Ag8SbAsP (C2)

This crystal was derived from Pd8SbP2 (C2/m) by replacing Pd by Ag, then replacing 50% of the P by As in an ordered pattern.

How was it computed?
The geometry is from r2SCAN (our DFT code, 500 eV cutoff) under symmetry constraints. Single-point runs followed with the hybrid HSE06 (our DFT code) and the hybrid HSEsol+SOC (our DFT code). Values from PBEsol (our DFT code) follow a separate relaxation.

Computing times, on virtual CPUs of a shared AMD EPYC server
Method | k-points | One run
r2SCAN (our DFT code) | 5×5×8 | 3.2 min on 1 CPU
r2SCAN (VASP) | 5×5×8 | not given
PBEsol (our DFT code) | 5×5×8 | 2 min on 1 CPU
MVS (VASP) | 5×5×8 | not given
r2SCAN+SOC (our DFT code) | 5×5×8 | 1.9 min on 6 CPUs
HSE06 (our DFT code) | 5×5×8 | 2.4 min on 8 CPUs
HSEsol+SOC (our DFT code) | 5×5×8 | 10 min on 16 CPUs
One run is the wall time to compute the 11-atom cell from scratch, at fixed geometry with those k-points, plus any analysis of its bands, orbitals and charges, which differs between methods.

The formation energy's elemental references include orthorhombic P. HSE06 tends to make a metal's bands too wide and its moments too large, so a GGA is often nearer to measurement. HSEsol+SOC tends to make a metal's bands too wide and its moments too large, so a GGA is often nearer to measurement. HSEsol is HSE06's screened hybrid on PBEsol in place of PBE. The density of states is a broadened average over interpolated bands, and can be 20% or more from the value at the Fermi level itself. The k-mesh alone can make changes of about 3% in the density of states, so its trend here is hardly resolved.

What does the calculation predict?
Property | r2SCAN | HSE06 | PBEsol | HSEsol+SOC
Formation energy (eV/atom) | 0.116 | n/a | 0.122 | n/a
Volume per atom (Å³) | 19.31 | n/a | 18.42 | n/a
Density of states within 0.4 eV of E_F (states/eV per atom) | 0.22 | 0.18 | 0.25 | 0.18

It has no band gap in r2SCAN. It has none in HSE06 or HSEsol+SOC either.

What is known of its stability?
At 0 K, the machine-learned potential PET-MAD-S 1.6 finds a vibration that is very soft or unstable. In r2SCAN it is unstable against its elements.

Where are the atoms?
The crystal is monoclinic (C2). Its primitive cell in POSCAR format:
Ag8SbAsP
1.0
0.7575 -5.7068 3.9566
0.7575 5.7068 3.9566
-4.6434 0 0.3137
As P Ag Sb
1 1 8 1
Direct
0.656 0.344 0.5
0.3381 0.6619 0.5
0.7509 0.2491 0
0.2625 0.7375 0
0.3413 0.3531 0.125
0.6469 0.6587 0.875
0.0553 0.3152 0.5735
0.9525 0.6914 0.4252
0.6848 0.9447 0.4265
0.3086 0.0475 0.5748
0.0031 0.9969 0